Relaxed structures: Rh5Ge3

Films of Rh5Ge3 with (100) faces were cut to different thicknesses. Each has the bulk's composition, and bare surfaces. The in-plane lattice was held at the bulk's, and all atoms relaxed.

The (100) surface of Rh5Ge3 (Pbam), 5.4 Å film, relaxed in r2SCAN:
16
Lattice="10.4886 0 0 0 3.9466 0 0 0 17.5371" pbc="T T F"
Rh 2.727 0 6.595
Rh 6.548 1.973 6.665
Ge 5.25 0 7.187
Ge 8.89 1.973 7.151
Ge 1.564 1.973 7.392
Rh 0.007 0 7.828
Rh 4.018 1.973 8.014
Rh 7.705 0 8.324
Rh 2.46 0 9.213
Rh 9.262 1.973 9.523
Rh 5.251 0 9.709
Ge 6.809 1.973 10.146
Ge 0.006 0 10.351
Ge 3.646 1.973 10.386
Rh 7.972 0 10.942
Rh 1.304 1.973 10.872

The (100) surface of Rh5Ge3 (Pbam), 5.4 Å film, relaxed in PBEsol:
16
Lattice="10.3221 0 0 0 3.979 0 0 0 17.5371" pbc="T T F"
Rh 2.657 0 6.651
Rh 6.445 1.99 6.754
Ge 8.807 1.99 7.118
Ge 5.137 0 7.152
Ge 1.516 1.99 7.505
Rh 0.001 0 7.856
Rh 3.957 1.99 8.04
Rh 7.606 0 8.304
Rh 2.445 0 9.233
Rh 9.118 1.99 9.497
Rh 5.162 0 9.681
Ge 6.677 1.99 10.032
Ge 10.298 0 10.385
Ge 3.646 1.99 10.419
Rh 1.284 1.99 10.783
Rh 7.818 0 10.886

The (100) surface of Rh5Ge3 (Pbam), 8.1 Å film, relaxed in r2SCAN:
24
Lattice="10.4886 0 0 0 3.9466 0 0 0 20.2387" pbc="T T F"
Rh 2.836 0 6.667
Rh 6.537 1.973 6.849
Ge 8.986 1.973 7.005
Ge 5.196 0 7.283
Ge 1.696 1.973 7.465
Rh 10.481 0 7.68
Rh 7.728 0 8.3
Rh 4.127 1.973 8.343
Rh 2.352 0 9.236
Rh 9.247 1.973 9.427
Ge 6.751 1.973 9.469
Ge 0 0 10.119
Rh 5.244 0 10.119
Rh 1.241 1.973 10.812
Ge 3.738 1.973 10.77
Rh 8.137 0 11.003
Rh 2.761 0 11.938
Rh 6.362 1.973 11.896
Rh 0.008 0 12.559
Ge 8.792 1.973 12.774
Ge 5.293 0 12.956
Ge 1.503 1.973 13.233
Rh 3.952 1.973 13.39
Rh 7.653 0 13.571

The (100) surface of Rh5Ge3 (Pbam), 8.1 Å film, relaxed in PBEsol:
24
Lattice="10.3221 0 0 0 3.979 0 0 0 20.2387" pbc="T T F"
Rh 2.783 0 6.73
Rh 6.439 1.99 6.864
Ge 8.872 1.99 6.999
Ge 5.132 0 7.302
Ge 1.64 1.99 7.505
Rh 0.011 0 7.702
Rh 7.626 0 8.286
Rh 4.068 1.99 8.37
Rh 2.352 0 9.279
Ge 6.624 1.99 9.438
Rh 9.104 1.99 9.426
Ge 0 0 10.119
Rh 5.161 0 10.119
Rh 1.218 1.99 10.813
Ge 3.698 1.99 10.801
Rh 7.97 0 10.959
Rh 6.255 1.99 11.869
Rh 2.696 0 11.953
Rh 10.311 0 12.537
Ge 8.682 1.99 12.734
Ge 5.19 0 12.937
Ge 1.45 1.99 13.24
Rh 3.883 1.99 13.374
Rh 7.539 0 13.508

The (100) surface of Rh5Ge3 (Pbam), 10.8 Å film, relaxed in r2SCAN:
32
Lattice="10.4886 0 0 0 3.9466 0 0 0 22.9403" pbc="T T F"
Rh 2.76 0 6.604
Rh 6.536 1.973 6.842
Ge 8.984 1.973 7.027
Ge 5.163 0 7.233
Ge 1.602 1.973 7.315
Rh 10.483 0 7.709
Rh 4.02 1.973 8.189
Rh 7.772 0 8.302
Rh 2.33 0 9.237
Ge 6.746 1.973 9.365
Rh 9.308 1.973 9.457
Rh 5.253 0 9.907
Ge 0.088 0 10.207
Ge 3.512 1.973 10.534
Rh 8.247 0 11.041
Rh 1.104 1.973 11.193
Rh 6.348 1.973 11.747
Rh 3.002 0 11.899
Ge 8.756 1.973 12.406
Ge 5.333 0 12.733
Rh 0.008 0 13.033
Rh 4.063 1.973 13.483
Ge 1.501 1.973 13.575
Rh 7.575 0 13.704
Rh 2.528 0 14.638
Rh 9.265 1.973 14.752
Rh 5.239 0 15.231
Ge 6.846 1.973 15.625
Ge 10.408 0 15.708
Ge 3.74 1.973 15.913
Rh 1.292 1.973 16.098
Rh 8.005 0 16.336

The (100) surface of Rh5Ge3 (Pbam), 10.8 Å film, relaxed in PBEsol:
32
Lattice="10.3221 0 0 0 3.979 0 0 0 22.9403" pbc="T T F"
Rh 2.724 0 6.689
Rh 6.44 1.99 6.848
Ge 8.867 1.99 7.035
Ge 5.106 0 7.258
Ge 1.572 1.99 7.405
Rh 0.003 0 7.753
Rh 7.643 0 8.3
Rh 3.988 1.99 8.252
Rh 2.318 0 9.288
Ge 6.607 1.99 9.348
Rh 9.147 1.99 9.472
Rh 5.157 0 9.965
Ge 0.071 0 10.229
Ge 3.495 1.99 10.609
Rh 8.049 0 11.005
Rh 1.068 1.99 11.2
Rh 6.229 1.99 11.74
Rh 2.888 0 11.935
Ge 8.656 1.99 12.332
Ge 5.232 0 12.712
Rh 10.318 0 12.976
Rh 3.985 1.99 13.468
Ge 1.446 1.99 13.593
Rh 7.479 0 13.652
Rh 2.482 0 14.64
Rh 9.149 1.99 14.688
Rh 5.164 0 15.188
Ge 6.734 1.99 15.535
Ge 10.267 0 15.682
Ge 3.706 1.99 15.905
Rh 1.279 1.99 16.092
Rh 7.885 0 16.252

The (100) surface of Rh5Ge3 (Pbam), 13.5 Å film, relaxed in r2SCAN:
40
Lattice="10.4886 0 0 0 3.9466 0 0 0 25.6419" pbc="T T F"
Rh 2.78 0 6.606
Rh 6.556 1.973 6.81
Ge 8.996 1.973 7.002
Ge 5.193 0 7.198
Ge 1.623 1.973 7.334
Rh 0.005 0 7.699
Rh 4.065 1.973 8.163
Rh 7.767 0 8.285
Rh 2.369 0 9.237
Ge 6.748 1.973 9.375
Rh 9.3 1.973 9.439
Rh 5.267 0 9.925
Ge 0.076 0 10.174
Ge 3.591 1.973 10.512
Rh 8.184 0 11.009
Rh 1.183 1.973 11.05
Rh 6.3 1.973 11.797
Rh 3.051 0 11.945
Ge 8.79 1.973 12.279
Rh 0 0 12.821
Ge 5.244 0 12.821
Ge 1.699 1.973 13.363
Rh 7.438 0 13.697
Rh 4.189 1.973 13.845
Rh 2.305 0 14.633
Rh 9.305 1.973 14.592
Ge 6.897 1.973 15.13
Ge 10.413 0 15.468
Rh 5.221 0 15.717
Rh 1.188 1.973 16.203
Ge 3.74 1.973 16.267
Rh 8.12 0 16.404
Rh 2.722 0 17.357
Rh 6.423 1.973 17.479
Rh 10.484 0 17.943
Ge 8.865 1.973 18.308
Ge 5.295 0 18.444
Ge 1.493 1.973 18.64
Rh 3.933 1.973 18.831
Rh 7.708 0 19.036

The (100) surface of Rh5Ge3 (Pbam), 13.5 Å film, relaxed in PBEsol:
40
Lattice="10.3221 0 0 0 3.979 0 0 0 25.6419" pbc="T T F"
Rh 2.75 0 6.708
Rh 6.46 1.99 6.834
Ge 8.88 1.99 7.014
Ge 5.138 0 7.249
Ge 1.597 1.99 7.438
Rh 0.013 0 7.745
Rh 4.036 1.99 8.25
Rh 7.636 0 8.303
Rh 2.358 0 9.304
Ge 6.617 1.99 9.378
Rh 9.151 1.99 9.456
Rh 5.181 0 10.01
Ge 0.07 0 10.196
Ge 3.569 1.99 10.608
Rh 8.016 0 10.994
Rh 1.144 1.99 11.089
Rh 6.205 1.99 11.819
Rh 2.947 0 11.984
Ge 8.708 1.99 12.217
Rh 0 0 12.821
Ge 5.161 0 12.821
Ge 1.614 1.99 13.425
Rh 7.376 0 13.658
Rh 4.117 1.99 13.823
Rh 2.306 0 14.648
Rh 9.178 1.99 14.553
Ge 6.753 1.99 15.034
Ge 10.252 0 15.445
Rh 5.141 0 15.632
Rh 1.172 1.99 16.186
Rh 7.964 0 16.338
Ge 3.705 1.99 16.264
Rh 2.686 0 17.339
Rh 6.286 1.99 17.392
Rh 10.309 0 17.897
Ge 8.725 1.99 18.204
Ge 5.185 0 18.393
Ge 1.442 1.99 18.628
Rh 3.862 1.99 18.808
Rh 7.572 0 18.934
